Relaxed structures: TaNiCu4

In TaNiCu4, a fraction x of the Cu atoms was replaced by Co. Every composition used one cell of 6 atoms with 4 of these sites, and the atoms and the lattice relaxed.

TaNiCu4 (F-43m), relaxed in optB88-vdW (VASP):
{"group": "F-43m", "cell": {"a": 6.727}, "sites": [["Cu", "16e", 0.1246, 0.1246, 0.6246], ["Ni", "4c", 0.25, 0.25, 0.25], ["Ta", "4a", 0, 0, 0]]}

TaNiCu4 (F-43m), relaxed in TM (VASP):
{"group": "F-43m", "cell": {"a": 6.64}, "sites": [["Cu", "16e", 0.1245, 0.1245, 0.6245], ["Ni", "4c", 0.25, 0.25, 0.25], ["Ta", "4a", 0, 0, 0]]}

TaNiCoCu3 (R3m), relaxed in PBEsol (our DFT code):
{"group": "R3m", "cell": {"a": 4.625, "c": 11.605}, "sites": [["Co", "3a", 0, 0, 0.627], ["Cu", "9b", 0.0016, 0.5008, 0.127], ["Ni", "3a", 0, 0, 0.2447], ["Ta", "3a", 0, 0, 0.9972]]}

TaNiCoCu3 (R3m), relaxed in r2SCAN+rVV10 (our DFT code):
{"group": "R3m", "cell": {"a": 4.624, "c": 11.602}, "sites": [["Co", "3a", 0, 0, 0.6271], ["Cu", "9b", 0.0018, 0.5009, 0.1271], ["Ni", "3a", 0, 0, 0.2442], ["Ta", "3a", 0, 0, 0.9973]]}

TaNiCo2Cu2 (Imm2), spin-polarized, relaxed in PBEsol (our DFT code):
{"group": "Imm2", "cell": {"a": 4.62, "b": 4.626, "c": 6.605}, "sites": [["Co", "4c", 0.2496, 0.5, 0.1277], ["Cu", "4d", 0, 0.2479, 0.3779], ["Ni", "2b", 0, 0.5, 0.746], ["Ta", "2a", 0, 0, 0.993]]}

TaNiCo2Cu2 (Imm2), spin-polarized, relaxed in optB88-vdW (VASP):
{"group": "Imm2", "cell": {"a": 4.673, "b": 4.684, "c": 6.69}, "sites": [["Co", "4c", 0.249, 0.5, 0.1282], ["Cu", "4d", 0, 0.2476, 0.3784], ["Ni", "2b", 0, 0.5, 0.7449], ["Ta", "2a", 0, 0, 0.9919]]}

TaNiCo2Cu2 (Imm2), spin-polarized, relaxed in TM (VASP):
{"group": "Imm2", "cell": {"a": 4.602, "b": 4.66, "c": 6.641}, "sites": [["Co", "4c", 0.2481, 0.5, 0.1273], ["Cu", "4d", 0, 0.2472, 0.3779], ["Ni", "2b", 0, 0.5, 0.7451], ["Ta", "2a", 0, 0, 0.9943]]}

TaNiCo2Cu2 (Imm2), spin-polarized, relaxed in r2SCAN+rVV10 (our DFT code):
{"group": "Imm2", "cell": {"a": 4.578, "b": 4.685, "c": 6.671}, "sites": [["Co", "4c", 0.2479, 0.5, 0.8732], ["Cu", "4d", 0, 0.2474, 0.6223], ["Ni", "2b", 0, 0.5, 0.2561], ["Ta", "2a", 0, 0, 0.0029]]}

TaNiCo3Cu (R3m), spin-polarized, relaxed in PBEsol (our DFT code):
{"group": "R3m", "cell": {"a": 4.602, "c": 11.413}, "sites": [["Co", "9b", 0.1668, 0.3337, 0.2094], ["Cu", "3a", 0, 0, 0.3771], ["Ni", "3a", 0, 0, 0.7486], ["Ta", "3a", 0, 0, 0.9961]]}

TaNiCo3Cu (R3m), spin-polarized, relaxed in r2SCAN+rVV10 (our DFT code):
{"group": "R3m", "cell": {"a": 4.601, "c": 11.679}, "sites": [["Co", "9b", 0.0013, 0.5006, 0.8757], ["Cu", "3a", 0, 0, 0.3775], ["Ni", "3a", 0, 0, 0.7478], ["Ta", "3a", 0, 0, 0.9977]]}
